Relaxed structures: PdRuNi2Ge2Si2

Hydrostatic pressure was applied to PdRuNi2Ge2Si2. The atoms and the lattice relaxed at each pressure.

PdRuNi2Ge2Si2 (Pm), relaxed in PBE:
{"group": "Pm", "cell": {"a": 6.223, "b": 3.169, "c": 11.33, "beta": 90.0}, "sites": [["Ge", "1a", 0.4141, 0, 0.3998], ["Ge", "1a", 0.421, 0, 0.9101], ["Ge", "1b", 0.5447, 0.5, 0.5919], ["Ge", "1b", 0.5612, 0.5, 0.094], ["Ni", "1b", 0.1887, 0.5, 0.501], ["Ni", "1b", 0.1922, 0.5, 0.0092], ["Ni", "1b", 0.2896, 0.5, 0.2443], ["Ni", "1b", 0.2908, 0.5, 0.7529], ["Pd", "1a", 0.6996, 0, 0.7487], ["Pd", "1a", 0.826, 0, 0.4994], ["Ru", "1a", 0.6986, 0, 0.2522], ["Ru", "1a", 0.8219, 0, 0.9954], ["Si", "1a", 0.0641, 0, 0.1579], ["Si", "1a", 0.0839, 0, 0.6571], ["Si", "1b", 0.9495, 0.5, 0.3372], ["Si", "1b", 0.9542, 0.5, 0.8488]]}

PdRuNi2Ge2Si2 (Pm), at 5 GPa, relaxed in PBE:
{"group": "Pm", "cell": {"a": 6.17, "b": 3.121, "c": 11.262, "beta": 90.04}, "sites": [["Ge", "1a", 0.4138, 0, 0.4003], ["Ge", "1a", 0.4213, 0, 0.9101], ["Ge", "1b", 0.5432, 0.5, 0.5912], ["Ge", "1b", 0.5597, 0.5, 0.0935], ["Ni", "1b", 0.1873, 0.5, 0.5021], ["Ni", "1b", 0.1916, 0.5, 0.0096], ["Ni", "1b", 0.2915, 0.5, 0.2449], ["Ni", "1b", 0.2937, 0.5, 0.7532], ["Pd", "1a", 0.6988, 0, 0.7482], ["Pd", "1a", 0.8252, 0, 0.4992], ["Ru", "1a", 0.6977, 0, 0.2519], ["Ru", "1a", 0.8219, 0, 0.9949], ["Si", "1a", 0.0641, 0, 0.1582], ["Si", "1a", 0.083, 0, 0.6578], ["Si", "1b", 0.9511, 0.5, 0.3371], ["Si", "1b", 0.9561, 0.5, 0.8478]]}

PdRuNi2Ge2Si2 (Pm), at 10 GPa, relaxed in PBE:
{"group": "Pm", "cell": {"a": 6.123, "b": 3.08, "c": 11.201, "beta": 90.06}, "sites": [["Ge", "1a", 0.4135, 0, 0.4006], ["Ge", "1a", 0.4216, 0, 0.9101], ["Ge", "1b", 0.5419, 0.5, 0.5907], ["Ge", "1b", 0.5585, 0.5, 0.0931], ["Ni", "1b", 0.1861, 0.5, 0.503], ["Ni", "1b", 0.1911, 0.5, 0.01], ["Ni", "1b", 0.2931, 0.5, 0.2452], ["Ni", "1b", 0.2959, 0.5, 0.7534], ["Pd", "1a", 0.6982, 0, 0.7478], ["Pd", "1a", 0.8245, 0, 0.499], ["Ru", "1a", 0.697, 0, 0.2518], ["Ru", "1a", 0.8219, 0, 0.9945], ["Si", "1a", 0.064, 0, 0.1584], ["Si", "1a", 0.0824, 0, 0.6584], ["Si", "1b", 0.9525, 0.5, 0.337], ["Si", "1b", 0.9577, 0.5, 0.8471]]}

PdRuNi2Ge2Si2 (Pm), at 20 GPa, relaxed in PBE:
{"group": "Pm", "cell": {"a": 6.051, "b": 3.009, "c": 11.096, "beta": 90.11}, "sites": [["Ge", "1a", 0.4134, 0, 0.4011], ["Ge", "1a", 0.4221, 0, 0.9101], ["Ge", "1b", 0.5396, 0.5, 0.5899], ["Ge", "1b", 0.5564, 0.5, 0.0925], ["Ni", "1b", 0.1844, 0.5, 0.5042], ["Ni", "1b", 0.1903, 0.5, 0.0105], ["Ni", "1b", 0.2953, 0.5, 0.2457], ["Ni", "1b", 0.2991, 0.5, 0.7537], ["Pd", "1a", 0.6974, 0, 0.7473], ["Pd", "1a", 0.8234, 0, 0.4987], ["Ru", "1a", 0.6962, 0, 0.2515], ["Ru", "1a", 0.8219, 0, 0.9939], ["Si", "1a", 0.0636, 0, 0.1587], ["Si", "1a", 0.081, 0, 0.6592], ["Si", "1b", 0.9551, 0.5, 0.3369], ["Si", "1b", 0.9606, 0.5, 0.8461]]}
